Cd3Zn5Te8 (R3m)

The starting structure is that of ZnTe (F-43m), with 3/8 of the Zn replaced by Cd in one ordered arrangement.

VASP relaxed the cell in r2SCAN, with PBE PAW potentials (Zn, Cd, Te), a 450 eV cutoff, Gaussian smearing of 0.02 eV. That geometry also served for the hybrid HSE06 (VASP). A copy was also relaxed with PBEsol (VASP).

Computing times, on virtual CPUs of a shared Intel Xeon server
Method | k-points | One run
r2SCAN (VASP) | 6×6×6 | 5.2 min on 16 CPUs
PBEsol (VASP) | 6×6×6 | 2.8 min on 6 CPUs
MS-PBEl (VASP) | 6×6×6 | 6.8 min on 16 CPUs
HSE06 (VASP) | 4×4×4 | 64 min on 16 CPUs
One run is the wall time to compute the 16-atom cell from scratch, at fixed geometry with those k-points, plus any analysis of its bands, orbitals and charges, which differs between methods.

Spin-orbit coupling is left out of the properties listed below, though the crystal holds Te.

data_Cd3Zn5Te8
_symmetry_space_group_name_H-M 'R3m'
_symmetry_Int_Tables_number 160
_cell_length_a 4.431
_cell_length_b 4.431
_cell_length_c 87.503
_cell_angle_alpha 90
_cell_angle_beta 90
_cell_angle_gamma 120
loop_
_atom_site_label
_atom_site_fract_x
_atom_site_fract_y
_atom_site_fract_z
Zn1 0 0 0.687
Zn2 0 0 0.06
Zn3 0 0 0.8113
Zn4 0 0 0.9408
Zn5 0 0 0.3139
Cd1 0 0 0.4351
Cd2 0 0 0.1863
Cd3 0 0 0.5646
Te1 0 0 0.0297
Te2 0 0 0.4028
Te3 0 0 0.7811
Te4 0 0 0.1541
Te5 0 0 0.5324
Te6 0 0 0.9106
Te7 0 0 0.2836
Te8 0 0 0.6567

Zn has 4 Te at 2.64 to 2.69 Å; Cd has 4 Te at 2.79 to 2.82 Å.

At 0 K, the machine-learned potential PET-OMAD-S+D3(BJ) finds no imaginary vibration in a supercell of 64 atoms.

Property | r2SCAN | HSE06 | PBEsol
Band gap (eV) | 1.26 | 1.67 | 0.74
Formation energy (eV/atom) | −0.545 | n/a | −0.373
Volume per atom (Å³) | 31.00 | n/a | 30.23
Harmonic-mean electron mass (m_e) | 0.103 | n/a | 0.070
Harmonic-mean hole mass (m_e) | 0.31 | n/a | 0.23

In r2SCAN the gap is direct; the valence edge is mainly Te p; the conduction edge is mainly Zn s and Te s.